Relaxed structures: VPt2S4Te2

In VPt2S4Te2, every V atom was replaced by Ti, Zr or Nb. Each began in the structure of VPt2S4Te2, and the atoms and the lattice relaxed within its symmetry.

VPt2S4Te2 (C2/m), spin-polarized, relaxed in rev-vdW-DF2 (VASP):
{"group": "C2/m", "cell": {"a": 18.763, "b": 3.564, "c": 5.832, "beta": 96.18}, "sites": [["Pt", "4i", 0.1708, 0, 0.0301], ["S", "4i", 0.1076, 0.5, 0.8196], ["S", "4i", 0.2367, 0.5, 0.2286], ["Te", "4i", 0.0639, 0, 0.3092], ["V", "2b", 0, 0.5, 0]]}

TiPt2S4Te2 (C2/m), unstable to distortion according to a learned potential, relaxed in rev-vdW-DF2 (VASP):
{"group": "C2/m", "cell": {"a": 18.356, "b": 3.581, "c": 6.118, "beta": 95.76}, "sites": [["Pt", "4i", 0.1686, 0, 0.0228], ["S", "4i", 0.1101, 0.5, 0.8094], ["S", "4i", 0.234, 0.5, 0.2156], ["Te", "4i", 0.0638, 0, 0.3092], ["Ti", "2b", 0, 0.5, 0]]}

ZrPt2S4Te2 (C2/m), unstable to distortion according to a learned potential, relaxed in rev-vdW-DF2 (VASP):
{"group": "C2/m", "cell": {"a": 18.239, "b": 3.626, "c": 6.255, "beta": 95.01}, "sites": [["Pt", "4i", 0.168, 0, 0.0168], ["S", "4i", 0.1164, 0.5, 0.7967], ["S", "4i", 0.2311, 0.5, 0.2078], ["Te", "4i", 0.0672, 0, 0.3209], ["Zr", "2b", 0, 0.5, 0]]}

NbPt2S4Te2 (C2/m), unstable to distortion according to a learned potential, relaxed in rev-vdW-DF2 (VASP):
{"group": "C2/m", "cell": {"a": 18.592, "b": 3.596, "c": 6.028, "beta": 96.41}, "sites": [["Nb", "2b", 0, 0.5, 0], ["Pt", "4i", 0.1705, 0, 0.0268], ["S", "4i", 0.1102, 0.5, 0.8098], ["S", "4i", 0.2361, 0.5, 0.2199], ["Te", "4i", 0.0674, 0, 0.3186]]}

NbPt2S4Te2 (C2/m), held on the lattice of VPt2S4Te2, relaxed in r2SCAN+D3(BJ) (VASP):
{"group": "C2/m", "cell": {"a": 18.8, "b": 3.551, "c": 5.819, "beta": 95.19}, "sites": [["Nb", "2b", 0, 0.5, 0], ["Pt", "4i", 0.1716, 0, 0.0286], ["S", "4i", 0.1116, 0.5, 0.8088], ["S", "4i", 0.2352, 0.5, 0.2262], ["Te", "4i", 0.067, 0, 0.321]]}

NbPt2S4Te2 (C2/m), held on the lattice of VPt2S4Te2, relaxed in rev-vdW-DF2 (VASP):
{"group": "C2/m", "cell": {"a": 18.763, "b": 3.564, "c": 5.832, "beta": 96.18}, "sites": [["Nb", "2b", 0, 0.5, 0], ["Pt", "4i", 0.1712, 0, 0.0297], ["S", "4i", 0.1105, 0.5, 0.8069], ["S", "4i", 0.2366, 0.5, 0.2289], ["Te", "4i", 0.0675, 0, 0.3262]]}
